Magnetic moments of TaFePt (P-62m)

The starting structure is that of HfPtAl (P-62c), with Al replaced by Fe, and Hf replaced by Ta.

VASP relaxed the atoms and the lattice in PBE, with PBE PAW potentials (Fe_pv, Ta_pv, Pt), a 520 eV cutoff, Gaussian smearing of 0.1 eV and 4×4×5 k-points along the computed cell's own vectors. The spins are collinear and spin–orbit coupling is left out, so no moment has an orbital part. An atom's moment is the part within a sphere round it, so the atoms' moments needn't add up to the cell's. In a test, such moments on V to Ni lay typically 0.2 to 0.4 μB from measured ordered moments. In a test, a search of spin orders like the one below ended with antiparallel spins for three in four known antiferromagnets, and with parallel ones for seven in eight ferromagnets.

Computing times, on virtual CPUs of a shared Intel Xeon server
Method | k-points | Work | Runs | Total CPU time
PBE (VASP) | 4×4×5 | 1 cell of 18 atoms, relaxed | 4 | 2.2 h
A total includes any relaxation, mostly from another method's geometry, and further runs for band edges, spin states, other properties or references, whose cells and meshes can differ.

The atoms moved far, or the cell changed much in shape, as it relaxed. So its bonds may not be those of the starting structure. The PBE formation energy is against the pure elements, each relaxed by the same method, and has no fitted corrections. In a test on known compounds, such values lay typically 0.05 eV per atom from measured enthalpies, and over 0.18 in one case of ten. It doesn't show whether the crystal is stable against other compounds.

The crystal is hexagonal (P-62m). Its 18-atom cell in POSCAR format:
TaFePt
1.0
7.5688 0 0
-3.7844 6.5548 0
0 0 5.4994
Fe Ta Pt
6 6 6
Direct
0 0.2982 0
0.2982 0 0.5
0.2982 0 0
0 0.2982 0.5
0.7018 0.7018 0
0.7018 0.7018 0.5
0.3641 0.3641 0.25
0.3641 0.3641 0.75
0.6359 0 0.25
0 0.6359 0.75
0.6359 0 0.75
0 0.6359 0.25
0.3333 0.6667 0.5
0.6667 0.3333 0.5
0 0 0.25
0.6667 0.3333 0
0.3333 0.6667 0
0 0 0.75

Spin moments in μB, in the same order of atoms:
PBE: 2.35 2.35 2.35 2.35 2.35 2.35 −0.27 −0.27 −0.27 −0.27 −0.27 −0.27 0.07 0.07 0.13 0.07 0.07 0.13

Net spin moment of the 18-atom cell: PBE gives 12.36 μB
Formation energy: PBE gives −0.267 eV/atom
Volume: PBE gives 15.16 Å³ per atom

In PBE the state given has parallel spins, and no gap or one of under 0.1 eV. Its spins started with sizes of 3 μB on Fe. The crystal was first relaxed from a start with parallel spins, and two other patterns of signs were then tried at that geometry. The first state is the one given. The nearest other had antiparallel spins that don't cancel, with a net moment of 4.16 μB for this cell, and lay 52 meV per atom of Fe above it. An order that wasn't tried may lie lower. The relaxation kept the symmetry of the atoms and their starting spins. Any distortions of under 0.02 Å were then averaged out. The crystal started in the space group P-62c and ended in P-62m.